Relaxed structures: Sc7AlN8

In Sc7AlN8, one N atom in 16 (site 2 of 4) was replaced by O or S. All runs used one cell of 32 atoms, in which the atoms and the lattice relaxed.

Sc7AlN8 (C2/m), relaxed in PBEsol:
{"group": "C2/m", "cell": {"a": 13.663, "b": 3.127, "c": 10.363, "beta": 128.55}, "sites": [["Al", "2b", 0, 0.5, 0], ["N", "4i", 0.0584, 0, 0.1755], ["N", "4i", 0.0625, 0.5, 0.6888], ["N", "4i", 0.1836, 0.5, 0.0614], ["N", "4i", 0.1877, 0, 0.5613], ["Sc", "2c", 0, 0, 0.5], ["Sc", "4i", 0.1239, 0.5, 0.371], ["Sc", "4i", 0.1246, 0, 0.8771], ["Sc", "4i", 0.2475, 0, 0.2472]]}

O substituting for N (site 2 of 4) in Sc7AlN8 (C2/m), 1 in 16, relaxed in PBEsol:
32
Lattice="0.0001 -6.2321 0.0008 6.8446 -1.5581 0.0137 0.3763 1.557 8.0907" pbc="T T T"
Al 0.013 -1.554 0.002
O 2.185 -4.674 0.519
N 2.117 -1.558 0.503
Sc 4.387 -4.667 1.018
Sc 4.336 -1.564 1.009
N 6.526 -4.691 1.409
N 6.526 -1.54 1.405
Sc 1.794 -3.103 2.027
Sc 1.796 -0.014 2.025
N 3.971 -6.227 2.52
N 3.976 -3.121 2.519
Sc 6.147 -6.235 3.018
Sc 6.138 -3.114 3.025
N 1.443 -4.676 3.541
N 1.44 -1.557 3.538
Sc 3.613 -4.675 4.05
Sc 3.613 -1.558 4.052
N 5.786 -4.674 4.549
N 5.787 -1.56 4.549
Sc 1.081 -3.116 5.098
Sc 1.077 0 5.089
N 3.241 -3.116 5.597
N 3.237 -0.002 5.597
Sc 5.421 -3.111 6.09
Sc 5.426 -0.007 6.088
N 0.713 -4.66 6.697
N 0.716 -1.577 6.698
Sc 2.887 -4.689 7.086
Sc 2.887 -1.545 7.087
N 5.092 -4.671 7.604
N 5.093 -1.563 7.604
Al 7.071 -4.681 8.067

S substituting for N (site 2 of 4) in Sc7AlN8 (C2/m), 1 in 16, relaxed in PBEsol:
32
Lattice="-0.0022 -6.3286 -0.0024 6.8807 -1.5798 -0.0013 0.3619 1.5853 8.1949" pbc="T T T"
Al 0.033 -1.577 0.003
S 2.076 -4.743 0.494
N 2.118 -1.579 0.499
Sc 4.496 -4.727 1.03
Sc 4.345 -1.592 1.015
N 6.523 -1.587 1.436
N 6.547 -4.725 1.464
Sc 1.784 -0.094 2.15
Sc 1.78 -3.066 2.158
N 3.995 -6.33 2.549
N 3.993 -3.155 2.554
Sc 6.176 -6.326 3.044
Sc 6.137 -3.152 3.069
N 1.435 -4.744 3.613
N 1.429 -1.576 3.634
Sc 3.629 -4.739 4.069
Sc 3.655 -1.582 4.097
N 5.806 -4.742 4.599
N 5.804 -1.575 4.596
Sc 1.074 -3.161 5.185
Sc 1.049 0.009 5.154
N 3.263 -3.159 5.629
N 3.268 0.005 5.609
Sc 5.472 -0.007 6.139
Sc 5.444 -3.152 6.157
N 0.693 -4.753 6.746
N 0.694 -1.568 6.74
Sc 2.933 -4.834 7.07
Sc 2.926 -1.483 7.075
N 5.116 -4.75 7.678
N 5.117 -1.573 7.681
Al 7.035 -4.804 8.129
